Monoclinic Bi4AsTe3SeBr from first principles

Bi4AsTe3SeBr was modelled from Bi4AsTe4Br (C2/m; itself made from Bi2Te2Se by substitution) by replacing 25% of the Te by Se in an ordered pattern.

We optimised the atoms and lattice with plane-wave PBE+D3(BJ) in GPAW, keeping the symmetry. For comparison we relaxed it with the machine-learned potential PET-OMat-S+D3(BJ).

Computing times, on virtual CPUs of a shared server
Method | k-points | One run
PBE+D3(BJ) (GPAW) | 6×3×6 | 2.7 min on 6 CPUs
PET-OMat-S+D3(BJ) | n/a | under 1 s on 1 CPU
One run is the wall time to compute the 10-atom cell from scratch, at fixed geometry with those k-points, plus any analysis of its bands, orbitals and charges, which differs between methods.

Spin-orbit coupling is left out of the properties listed below, though the crystal holds Bi and Te. The formation energy's elemental references include the Br2 molecule.

data_Bi4AsTe3SeBr
_symmetry_space_group_name_H-M 'Cm'
_symmetry_Int_Tables_number 8
_cell_length_a 19.727
_cell_length_b 4.273
_cell_length_c 7.454
_cell_angle_alpha 90
_cell_angle_beta 96.72
_cell_angle_gamma 90
loop_
_atom_site_label
_atom_site_fract_x
_atom_site_fract_y
_atom_site_fract_z
As1 0.4992 0 0.4987
Br1 0.9984 0 0.989
Se1 0.326 0 0.1041
Te1 0.1866 0 0.3815
Te2 0.809 0 0.5995
Te3 0.686 0 0.8956
Bi1 0.9105 0 0.3215
Bi2 0.5919 0 0.221
Bi3 0.3934 0 0.8006
Bi4 0.0989 0 0.6883

At 0 K, PET-OMat-S+D3(BJ) finds no imaginary vibration in a supercell of 80 atoms. Its PBE+D3(BJ) energy of mixing from Bi4AsTe4Br and Bi4AsSe4Br in the C2/m structure is +6 meV/atom.

Band gap (eV): PBE+D3(BJ) gives 0.17
Formation energy (eV/atom): PBE+D3(BJ) gives −0.247, PET-OMat-S+D3(BJ) gives −0.243
Volume per atom (Å³): PBE+D3(BJ) gives 31.20, PET-OMat-S+D3(BJ) gives 31.39
Bulk modulus (GPa): PET-OMat-S+D3(BJ) gives 34